Crystal record: Ag2SnSbS4 (P2/m)

Ag2SnSbS4 was modelled from Ag2SnSbTe4 (P2/m) by replacing Te by S.

Structure relaxed by r2SCAN in the program VASP. Relaxed separately: PBEsol (GPAW) and the machine-learned potential PET-OMat-S.

Computing times, on virtual CPUs of a shared Intel Xeon server
Method | k-points | One run
r2SCAN (VASP) | 6×9×6 | not given
r2SCAN (GPAW) | 6×9×6 | 4.3 min on 8 CPUs
PBEsol (GPAW) | 6×9×6 | 2.9 min on 4 CPUs
rMS-RPBEl (VASP) | 6×9×6 | not given
r2SCAN+rVV10 (VASP) | 6×9×6 | not given
PET-OMat-S | n/a | under 1 s on 1 CPU
One run is the wall time to compute the 8-atom cell from scratch, at fixed geometry with those k-points, plus any analysis of its bands, orbitals and charges, which differs between methods.

A machine-learned potential finds that this structure, once disturbed, distorts and gains at least 11 meV per atom. The formation energy's elemental references include the S8 molecule. The density of states is a broadened average over interpolated bands, and can be 20% or more from the value at the Fermi level itself.

Monoclinic, P2/m (No. 10), with a = 6.679 Å, b = 3.903 Å, c = 6.786 Å, β = 109.8°
Ag 1a (0, 0, 0), 1f (0, 1/2, 1/2)
Sn 1e (1/2, 1/2, 0)
Sb 1g (1/2, 0, 1/2)
S 2m (0.247, 0, 0.749), 2n (0.248, 1/2, 0.249)

Method | Formation energy (eV/atom) | Volume per atom (Å³) | Bulk modulus (GPa) | Density of states at E_F (states/eV per atom)
r2SCAN | −0.268 | 20.80 | n/a | 0.20
PBEsol | −0.263 | 19.95 | n/a | 0.21
PET-OMat-S | −0.203 | 21.21 | 65 | n/a

It has no band gap in r2SCAN, and the states at the Fermi level are mainly S p and Sn s.

At 0 K, PET-OMat-S finds it unstable, with imaginary vibration in a supercell of 64 atoms (down to 94i cm⁻¹).